Relaxed structures: SrGeOSe2

Films of SrGeOSe2 with (100) faces were cut to different thicknesses. Each has the bulk's composition, and bare surfaces. The in-plane lattice was held at the bulk's, and all atoms relaxed.

The (100) surface of SrGeOSe2 (P212121), 4.6 Å film, relaxed in HSE06:
20
Lattice="8.38 0 0 0 12.7286 0 0 0 17.4458" pbc="T T F"
Se 7.805 0.246 6.986
Se 0.575 6.61 6.986
Se 2.277 3.008 7.765
O 5.497 6.216 7.763
Se 6.103 9.373 7.765
O 2.884 12.58 7.763
Sr 4.913 1.407 7.896
Sr 3.467 7.772 7.896
Ge 1.381 0.911 8.003
Ge 6.999 7.275 8.003
Ge 5.571 5.454 9.443
Ge 2.809 11.818 9.443
Sr 0.723 4.957 9.55
Sr 7.657 11.321 9.55
O 1.306 0.149 9.683
Se 6.467 3.356 9.681
O 7.074 6.513 9.683
Se 1.913 9.72 9.681
Se 3.615 6.118 10.46
Se 4.765 12.483 10.46

The (100) surface of SrGeOSe2 (P212121), 4.6 Å film, relaxed in PBEsol:
20
Lattice="8.2728 0 0 0 12.5337 0 0 0 17.4458" pbc="T T F"
Se 7.676 0.215 6.99
Se 0.597 6.482 6.99
O 5.411 6.109 7.747
O 2.862 12.375 7.747
Se 2.266 3.016 7.752
Se 6.007 9.283 7.752
Sr 4.852 1.377 7.876
Sr 3.42 7.644 7.876
Ge 1.353 0.919 8
Ge 6.92 7.186 8
Ge 5.489 5.348 9.446
Ge 2.784 11.614 9.446
Sr 0.716 4.89 9.57
Sr 7.557 11.157 9.57
O 1.275 0.158 9.699
Se 6.402 3.251 9.693
O 6.998 6.425 9.698
Se 1.871 9.518 9.694
Se 3.54 6.051 10.456
Se 4.733 12.318 10.456

The (100) surface of SrGeOSe2 (P212121), 4.6 Å film, relaxed in r2SCAN:
20
Lattice="8.3772 0 0 0 12.6668 0 0 0 17.4458" pbc="T T F"
Se 7.807 0.25 6.993
Se 0.57 6.583 6.993
Se 2.291 3.013 7.789
O 5.497 6.18 7.753
Se 6.086 9.347 7.789
O 2.88 12.513 7.754
Sr 4.914 1.386 7.868
Sr 3.463 7.72 7.868
Ge 1.382 0.919 8.008
Ge 6.995 7.252 8.007
Ge 5.571 5.415 9.438
Ge 2.807 11.748 9.438
Sr 0.726 4.947 9.578
Sr 7.651 11.281 9.578
O 1.308 0.153 9.692
Se 6.479 3.32 9.657
O 7.069 6.487 9.692
Se 1.898 9.653 9.657
Se 3.618 6.083 10.453
Se 4.759 12.417 10.453

The (100) surface of SrGeOSe2 (P212121), 4.6 Å film, relaxed in r2SCAN+rVV10:
20
Lattice="8.3177 0 0 0 12.537 0 0 0 17.4458" pbc="T T F"
Se 7.751 0.228 6.983
Se 0.566 6.496 6.983
Sr 4.891 1.366 7.85
Se 2.287 3.006 7.772
O 5.453 6.101 7.755
Sr 3.427 7.635 7.85
Se 6.03 9.274 7.772
O 2.865 12.369 7.755
Ge 1.373 0.915 8
Ge 6.944 7.184 8
Ge 5.532 5.353 9.446
Ge 2.785 11.622 9.446
Sr 0.732 4.902 9.596
Sr 7.586 11.171 9.596
O 1.294 0.168 9.691
Se 6.446 3.263 9.673
O 7.024 6.436 9.691
Se 1.872 9.531 9.673
Se 3.592 6.041 10.462
Se 4.725 12.309 10.462

The (100) surface of SrGeOSe2 (P212121), 7.0 Å film, relaxed in HSE06:
30
Lattice="8.38 0 0 0 12.7286 0 0 0 19.7678" pbc="T T F"
Se 7.891 0.842 6.445
O 2.944 1.57 6.59
Se 6.307 8.868 6.766
Sr 5.079 1.987 7.211
Ge 1.54 1.199 7.481
Sr 3.683 7.713 8.238
O 1.68 12.303 8.346
Se 0.684 6.382 8.459
Ge 7.081 7.519 8.459
Sr 7.858 11.166 8.514
O 5.705 6.321 8.69
Se 5.018 12.299 9.012
Se 1.836 2.594 9.422
Ge 2.867 11.733 9.552
Se 6.304 3.253 9.829
Se 2.076 9.617 9.939
Ge 5.513 5.369 10.216
Se 6.544 8.958 10.346
Se 3.362 5.935 10.756
O 2.675 12.686 11.078
Se 7.696 0.018 11.309
Ge 1.299 1.155 11.309
Sr 0.523 4.802 11.254
O 6.7 5.939 11.422
Sr 4.697 1.349 11.529
Ge 6.84 7.563 12.287
Sr 3.301 8.352 12.557
Se 2.073 2.503 13.002
O 5.436 7.934 13.178
Se 0.489 7.207 13.323

The (100) surface of SrGeOSe2 (P212121), 7.0 Å film, relaxed in PBEsol:
30
Lattice="8.2728 0 0 0 12.5337 0 0 0 19.7678" pbc="T T F"
Se 7.75 0.973 6.469
O 2.934 1.686 6.627
Se 6.292 8.629 6.687
Sr 5.026 2.079 7.387
Ge 1.52 1.288 7.512
Sr 3.716 7.539 8.202
O 1.623 12.14 8.291
Ge 7.045 7.333 8.444
Sr 7.733 10.987 8.36
Se 0.775 6.231 8.629
O 5.674 6.1 8.659
Se 4.963 12.109 9.046
Se 1.897 2.578 9.528
Ge 2.791 11.502 9.503
Se 1.939 9.375 9.745
Se 6.334 3.109 10.023
Se 6.376 8.845 10.24
Ge 5.482 5.235 10.265
Se 3.31 5.843 10.722
O 2.599 12.367 11.108
Se 7.498 12.498 11.139
Ge 1.228 1.066 11.324
Sr 0.54 4.72 11.408
O 6.649 5.873 11.477
Sr 4.557 1.272 11.566
Ge 6.753 7.555 12.256
Sr 3.247 8.345 12.38
Se 1.981 2.362 13.081
O 5.339 7.953 13.14
Se 0.522 7.24 13.299

The (100) surface of SrGeOSe2 (P212121), 7.0 Å film, relaxed in r2SCAN:
30
Lattice="8.3772 0 0 0 12.6668 0 0 0 19.7678" pbc="T T F"
Se 7.862 0.878 6.469
O 2.923 1.583 6.573
Se 6.297 8.802 6.742
Sr 5.057 2.023 7.223
Ge 1.528 1.214 7.482
Sr 3.668 7.65 8.241
O 1.664 12.247 8.334
Ge 7.069 7.473 8.448
Se 0.673 6.333 8.466
Sr 7.841 11.106 8.499
O 5.698 6.267 8.688
Se 4.999 12.23 8.97
Se 1.872 2.59 9.434
Ge 2.855 11.665 9.535
Se 6.332 3.223 9.846
Se 2.045 9.557 9.922
Ge 5.522 5.331 10.233
Se 6.505 8.923 10.334
Se 3.378 5.896 10.797
O 2.679 12.6 11.08
Se 7.704 0 11.302
Ge 1.308 1.14 11.32
Sr 0.537 4.773 11.269
O 6.713 5.913 11.434
Sr 4.709 1.317 11.527
Ge 6.849 7.547 12.286
Sr 3.32 8.356 12.545
Se 2.08 2.468 13.026
O 5.454 7.917 13.195
Se 0.515 7.212 13.299

The (100) surface of SrGeOSe2 (P212121), 7.0 Å film, relaxed in r2SCAN+rVV10:
30
Lattice="8.3177 0 0 0 12.537 0 0 0 19.7678" pbc="T T F"
Se 7.776 0.969 6.485
O 2.898 1.675 6.592
Se 6.248 8.629 6.708
Sr 5.012 2.121 7.302
Ge 1.506 1.274 7.493
Sr 3.628 7.482 8.217
O 1.637 12.151 8.292
Ge 7.018 7.342 8.447
Sr 7.772 10.987 8.406
Se 0.668 6.184 8.51
O 5.655 6.131 8.713
Se 4.962 12.111 8.913
Se 1.881 2.575 9.486
Ge 2.826 11.525 9.469
Se 1.988 9.421 9.804
Se 6.33 3.152 9.964
Ge 5.492 5.257 10.299
Se 6.437 8.844 10.282
Se 3.355 5.842 10.854
O 2.663 12.399 11.054
Ge 1.3 1.073 11.321
Se 7.65 12.453 11.258
Sr 0.546 4.718 11.362
O 6.68 5.883 11.476
Sr 4.69 1.214 11.551
Ge 6.812 7.542 12.275
Sr 3.305 8.39 12.466
Se 2.07 2.36 13.06
O 5.42 7.943 13.176
Se 0.541 7.238 13.282

The (100) surface of SrGeOSe2 (P212121), 9.3 Å film, relaxed in HSE06:
40
Lattice="8.38 0 0 0 12.7286 0 0 0 22.0898" pbc="T T F"
O 2.677 0.639 6.397
Se 6.436 9.32 6.743
Se 7.616 0.603 6.835
Sr 4.624 1.606 7.03
Ge 1.433 0.96 7.526
Ge 7.183 7.443 7.706
Se 0.803 6.609 8.097
O 5.694 6.72 8.378
Se 2.268 2.809 8.727
Sr 4.084 8.656 8.809
O 1.468 12.274 8.777
Sr 7.744 11.158 9.005
Se 6.248 3.394 9.075
Se 4.773 12.006 9.148
Ge 5.489 5.461 9.698
Ge 2.656 11.888 10.019
Se 3.415 6.094 10.482
Sr 0.467 4.459 10.622
O 6.834 5.978 10.783
Se 1.887 9.829 10.801
O 2.644 0.387 11.307
Se 6.077 9.264 11.289
Sr 4.657 1.905 11.468
Se 7.605 0.27 11.608
Ge 6.846 7.205 12.071
Ge 1.299 0.904 12.392
Se 0.583 7.087 12.942
Se 2.058 2.97 13.015
Sr 3.554 7.935 13.085
O 5.658 6.819 13.313
Sr 8.274 10.437 13.281
Se 6.458 3.556 13.363
O 1.504 12.373 13.712
Se 4.993 12.484 13.993
Ge 2.993 11.65 14.383
Ge 5.623 5.404 14.563
Sr 0.434 4.759 15.06
Se 3.426 5.762 15.255
Se 2.246 9.773 15.347
O 6.867 5.725 15.692

The (100) surface of SrGeOSe2 (P212121), 9.3 Å film, relaxed in PBEsol:
40
Lattice="8.2728 0 0 0 12.5337 0 0 0 22.0898" pbc="T T F"
O 2.589 0.657 6.407
Se 6.344 9.246 6.765
Se 7.438 0.607 7.012
Sr 4.532 1.618 7.043
Ge 1.399 0.96 7.61
Ge 7.12 7.389 7.771
O 5.588 6.625 8.352
Se 0.869 6.672 8.392
Se 2.282 2.797 8.819
Sr 3.987 8.514 8.786
O 1.46 12.024 8.802
Se 6.242 3.292 9.002
Sr 7.667 10.896 9.08
Se 4.766 11.87 9.16
Ge 5.405 5.333 9.666
Ge 2.657 11.677 10.072
Se 3.327 5.98 10.488
Sr 0.447 4.352 10.727
O 6.757 5.853 10.761
Se 1.852 9.634 10.883
Se 5.989 9.167 11.207
O 2.62 0.414 11.329
Sr 4.583 1.915 11.363
Se 7.463 0.287 11.602
Ge 6.793 7.123 12.018
Ge 1.268 0.934 12.424
Se 0.629 6.931 12.93
Sr 3.531 7.905 13.009
Se 2.106 2.975 13.087
Se 6.419 3.47 13.271
O 5.597 6.777 13.287
Sr 8.123 10.287 13.303
Se 5.006 12.128 13.698
O 1.452 12.176 13.738
Ge 2.983 11.412 14.319
Ge 5.535 5.307 14.479
Sr 0.395 4.649 15.047
Se 3.302 5.659 15.078
Se 2.208 9.555 15.325
O 6.726 5.61 15.683

The (100) surface of SrGeOSe2 (P212121), 9.3 Å film, relaxed in r2SCAN:
40
Lattice="8.3772 0 0 0 12.6668 0 0 0 22.0898" pbc="T T F"
O 2.671 0.614 6.399
Se 6.409 9.281 6.726
Se 7.612 0.598 6.859
Sr 4.629 1.596 7.019
Ge 1.439 0.945 7.54
Ge 7.17 7.437 7.735
Se 0.807 6.672 8.218
O 5.677 6.692 8.388
Se 2.276 2.797 8.742
Sr 4.035 8.597 8.796
O 1.476 12.186 8.779
Se 6.278 3.372 9.037
Sr 7.745 11.066 9.014
Se 4.781 11.956 9.156
Ge 5.49 5.415 9.7
Ge 2.665 11.822 10.032
Se 3.418 6.028 10.513
Sr 0.471 4.422 10.662
O 6.834 5.931 10.787
Se 1.888 9.777 10.844
Se 6.076 9.223 11.246
O 2.645 0.402 11.302
Sr 4.659 1.911 11.427
Se 7.607 0.305 11.577
Ge 6.854 7.178 12.057
Ge 1.301 0.918 12.39
Se 0.592 7.044 12.934
Se 2.089 2.961 13.053
Sr 3.557 7.934 13.076
Se 6.464 3.537 13.348
O 5.664 6.815 13.31
Sr 8.224 10.403 13.294
O 1.489 12.309 13.702
Se 4.996 12.328 13.872
Ge 2.982 11.564 14.354
Ge 5.627 5.389 14.55
Sr 0.44 4.738 15.071
Se 3.424 5.735 15.23
Se 2.22 9.719 15.364
O 6.86 5.72 15.691

The (100) surface of SrGeOSe2 (P212121), 9.3 Å film, relaxed in r2SCAN+rVV10:
40
Lattice="8.3177 0 0 0 12.537 0 0 0 22.0898" pbc="T T F"
O 2.653 0.594 6.403
Se 6.337 9.197 6.718
Se 7.551 0.579 6.881
Sr 4.606 1.587 7.011
Ge 1.434 0.926 7.556
Ge 7.11 7.375 7.753
Se 0.811 6.657 8.302
O 5.619 6.615 8.389
Se 2.275 2.775 8.76
Sr 3.958 8.493 8.785
O 1.476 12.037 8.785
Se 6.268 3.316 9.017
Sr 7.698 10.911 9.025
Se 4.764 11.841 9.162
Ge 5.448 5.338 9.7
Ge 2.658 11.691 10.05
Se 3.39 5.939 10.547
Sr 0.468 4.357 10.702
O 6.789 5.86 10.783
Se 1.865 9.664 10.882
Se 6.023 9.141 11.208
O 2.63 0.408 11.307
Sr 4.627 1.912 11.388
Se 7.548 0.33 11.542
Ge 6.817 7.115 12.04
Ge 1.289 0.93 12.39
Se 0.605 6.965 12.928
Se 2.11 2.952 13.073
Sr 3.539 7.894 13.065
Se 6.434 3.494 13.33
O 5.634 6.769 13.304
Sr 8.117 10.312 13.305
O 1.46 12.191 13.701
Se 4.97 12.149 13.788
Ge 2.951 11.43 14.337
Ge 5.593 5.342 14.534
Sr 0.447 4.682 15.079
Se 3.392 5.689 15.209
Se 2.178 9.609 15.372
O 6.812 5.674 15.687
